Relaxed structures: LaMn2Ge2N

In LaMn2Ge2N, every Ge atom was replaced by Si, Sn or Pb. Each began in the structure of LaMn2Ge2N, and the atoms and the lattice relaxed within its symmetry.

LaMn2Sn2N (Cmmm), held on the lattice of LaMn2Ge2N, spin-polarized, relaxed in PBEsol (VASP):
{"group": "Cmmm", "cell": {"a": 5.653, "b": 5.658, "c": 5.515}, "sites": [["La", "2a", 0, 0, 0], ["Mn", "4f", 0.25, 0.25, 0.5], ["N", "2d", 0, 0, 0.5], ["Sn", "4l", 0, 0.5, 0.2304]]}
